Relaxed structures: Ba2Pd6CuP

Films of Ba2Pd6CuP were cut with (10-10) or (11-20) faces. Each has the bulk's composition, and bare surfaces. Indices refer to the conventional cell of the ordered crystal (R-3m). The in-plane lattice was held at the bulk's, and all atoms relaxed.

Ba2Pd6CuP (R-3m), relaxed in PBEsol:
{"group": "R-3m", "cell": {"a": 6.795, "c": 14.997}, "sites": [["Ba", "6c", 0, 0, 0.2068], ["Cu", "3a", 0, 0, 0], ["P", "3b", 0, 0, 0.5], ["Pd", "18h", 0.0641, 0.532, 0.281]]}

The (10-10) surface of Ba2Pd6CuP (R-3m), 7.8 Å film, relaxed in r2SCAN:
40
Lattice="6.8336 0 0 0 15.277 0 0 0 20.469" pbc="T T F"
Pd 0 9.543 6.696
Ba 3.417 1.75 6.967
Pd 1.466 14.242 7.101
Pd 5.368 14.242 7.101
Cu 3.417 5.391 7.277
Pd 0 1.185 7.351
Ba 3.417 9.182 7.482
P 3.417 12.929 7.535
Pd 1.458 11.612 7.645
Pd 5.376 11.612 7.645
Ba 0 6.653 8.6
P 0 2.789 8.898
Pd 1.979 4.098 8.869
Pd 4.855 4.098 8.869
Pd 3.417 14.729 9.022
Cu 0 10.008 9.086
Pd 3.417 6.412 9.521
Ba 0 13.814 9.798
Pd 1.713 1.466 9.862
Pd 5.121 1.466 9.862
Pd 1.704 8.718 10.607
Pd 5.13 8.718 10.607
Ba 3.417 11.648 10.671
Pd 0 3.773 10.948
Cu 3.417 0.176 11.383
Pd 0 10.732 11.447
Pd 1.438 6.086 11.6
Pd 5.395 6.086 11.6
P 3.417 7.395 11.571
Ba 3.417 3.532 11.869
Pd 1.959 13.849 12.824
Pd 4.875 13.849 12.824
P 0 12.533 12.934
Ba 0 1.003 12.987
Pd 3.417 9 13.118
Cu 0 4.794 13.192
Pd 1.951 11.22 13.368
Pd 4.883 11.22 13.368
Ba 0 8.435 13.502
Pd 3.417 0.641 13.773

The (10-10) surface of Ba2Pd6CuP (R-3m), 7.8 Å film, relaxed in PBEsol:
40
Lattice="6.7947 0 0 0 14.9966 0 0 0 20.469" pbc="T T F"
Pd 0 9.3 6.758
Ba 3.397 1.731 7.039
Pd 1.441 13.959 7.161
Pd 5.353 13.959 7.161
Cu 3.397 5.323 7.3
Pd 0 1.157 7.356
Ba 3.397 8.986 7.536
P 3.397 12.664 7.531
Pd 1.443 11.359 7.689
Pd 5.352 11.359 7.689
Ba 0 6.573 8.639
P 0 2.81 8.834
Pd 1.98 4.052 8.92
Pd 4.815 4.052 8.92
Pd 3.397 14.449 9.02
Cu 0 9.774 9.132
Pd 3.397 6.334 9.539
Pd 1.595 1.375 9.823
Pd 5.199 1.375 9.823
Ba 0 13.489 9.828
Pd 1.802 8.622 10.646
Pd 4.993 8.622 10.646
Ba 3.397 11.505 10.641
Pd 0 3.664 10.93
Cu 3.397 0.224 11.337
Pd 0 10.545 11.449
Pd 1.418 5.946 11.549
Pd 5.377 5.946 11.549
P 3.397 7.188 11.635
Ba 3.397 3.424 11.83
Pd 1.955 13.636 12.78
Pd 4.84 13.636 12.78
Ba 0 1.012 12.933
P 0 12.331 12.938
Pd 3.397 8.84 13.113
Cu 0 4.675 13.169
Pd 1.956 11.035 13.308
Pd 4.839 11.035 13.308
Ba 0 8.266 13.43
Pd 3.397 0.698 13.711

The (11-20) surface of Ba2Pd6CuP (R-3m), 10.2 Å film, relaxed in r2SCAN:
30
Lattice="6.4418 0.0401 0 -0.8655 9.3514 0 0 0 22.5393" pbc="T T F"
Pd 1.293 0.417 6.663
Pd 4.284 8.975 6.663
Cu 2.788 4.696 7.675
P 3.221 0.02 7.773
Ba 6.176 2.735 7.866
Ba -0.6 6.656 7.866
Pd 2.984 2.284 8.257
Pd 2.593 7.108 8.257
Pd 4.994 0.393 9.291
Pd 0.583 8.999 9.291
Pd 4.165 4.433 9.787
Pd 1.412 4.959 9.787
Cu 0 0 11.27
Ba 2.353 2.086 11.27
Pd 5.46 2.388 11.27
P -0.433 4.676 11.27
Pd 0.117 7.003 11.27
Ba 3.223 7.305 11.27
Pd 4.165 4.433 12.753
Pd 1.412 4.959 12.753
Pd 4.994 0.393 13.248
Pd 0.583 8.999 13.248
Pd 2.984 2.284 14.283
Pd 2.593 7.108 14.283
Ba 6.176 2.735 14.674
Ba -0.6 6.656 14.674
P 3.221 0.02 14.766
Cu 2.788 4.696 14.864
Pd 1.293 0.417 15.876
Pd 4.284 8.975 15.876

The (11-20) surface of Ba2Pd6CuP (R-3m), 10.2 Å film, relaxed in PBEsol:
30
Lattice="6.3544 0.0001 0 -0.9113 9.2583 0 0 0 22.5393" pbc="T T F"
Pd 1.249 0.437 6.706
Pd 4.194 8.822 6.706
P 3.177 0 7.749
Cu 2.722 4.629 7.694
Ba 6.069 2.673 7.912
Ba -0.626 6.586 7.912
Pd 2.914 2.231 8.314
Pd 2.529 7.027 8.314
Pd 4.892 0.342 9.313
Pd 0.551 8.916 9.313
Pd 4.076 4.359 9.808
Pd 1.367 4.9 9.808
Cu 0 0 11.27
Ba 2.284 2.048 11.27
Pd 5.346 2.321 11.27
P -0.456 4.629 11.27
Pd 0.098 6.937 11.27
Ba 3.159 7.21 11.27
Pd 4.076 4.359 12.732
Pd 1.367 4.9 12.732
Pd 4.892 0.342 13.226
Pd 0.551 8.916 13.226
Pd 2.914 2.231 14.225
Pd 2.529 7.027 14.225
Ba 6.069 2.673 14.628
Ba -0.626 6.586 14.628
P 3.177 0 14.791
Cu 2.722 4.629 14.845
Pd 1.249 0.437 15.833
Pd 4.194 8.822 15.833
